Tb3Fe2Cu2Pb4 (C2/m)

The starting structure is that of Er3Cu4Sn4 (C2/m), with Er replaced by Tb, the Cu on one of its sites replaced by Fe, and Sn replaced by Pb.

Method
VASP relaxed the atoms and the lattice in PBE, with PBE PAW potentials (Fe_pv, Cu, Tb_3, Pb_d), a 520 eV cutoff, Gaussian smearing of 0.1 eV and 6×4×6 k-points along the computed cell's own vectors. The spins are collinear and spin–orbit coupling is left out, so no moment has an orbital part. An atom's moment is the part within a sphere round it, so the atoms' moments needn't add up to the cell's. In a test, such moments on V to Ni lay typically 0.2 to 0.4 μB from measured ordered moments. In a test, a search of spin orders like the one below ended with antiparallel spins for three in four known antiferromagnets, and with parallel ones for seven in eight ferromagnets.

Computing times, on virtual CPUs of a shared Intel Xeon server
Method | k-points | Work | Runs | Total CPU time
PBE (VASP) | 6×4×6 | 1 cell of 11 atoms, relaxed | 7 | 8.3 h
A total includes any relaxation, mostly from another method's geometry, and further runs for band edges, spin states, other properties or references, whose cells and meshes can differ.

The 4f electrons of Tb are frozen in the core, as in Tb³⁺, so no computed moment includes theirs. By Hund's rules the free ion has 9 μB, from spin and orbit together, and a crystal's field can lower that. The PBE formation energy is against the pure elements, each relaxed by the same method, and has no fitted corrections. In a test on known compounds, such values lay typically 0.05 eV per atom from measured enthalpies, and over 0.18 in one case of ten. It doesn't show whether the crystal is stable against other compounds.

Structure
The crystal is monoclinic, C2/m (No. 12), with a = 16.451 Å, b = 4.490 Å, c = 7.203 Å, β = 113.5°. These and the sites are of the conventional cell, and the computed one has 11 atoms.

Element | Site | Position | Spin moment in PBE, without the 4f electrons of Tb (μB)
Fe | 4i | 0.2927, 0, 0.5830 | 2.53
Cu | 4i | 0.3624, 0, 0.0079 | 0.01
Tb | 2a | 0, 0, 0 | 0.03
Tb | 4i | 0.1288, 0, 0.6579 | −0.08
Pb | 4i | 0.2177, 0, 0.1789 | −0.02
Pb | 4i | 0.5256, 0, 0.3174 | 0.00

Results
Net spin moment of the 11-atom cell, without the 4f electrons of Tb: PBE gives 4.90 μB
Formation energy: PBE gives −0.159 eV/atom
Volume: PBE gives 22.18 Å³ per atom

In PBE the state given has parallel spins, and no gap or one of under 0.1 eV. Its spins started with sizes of 3 μB on Fe. The crystal was first relaxed from a start with parallel spins, and two other patterns of signs were then tried at that geometry. The first state is the one given. The nearest other had antiparallel spins that cancel, and lay 9 meV per atom of Fe above it. So small a difference leaves the true order open. The relaxation kept the symmetry of the atoms and their starting spins. Any distortions of under 0.02 Å were then averaged out.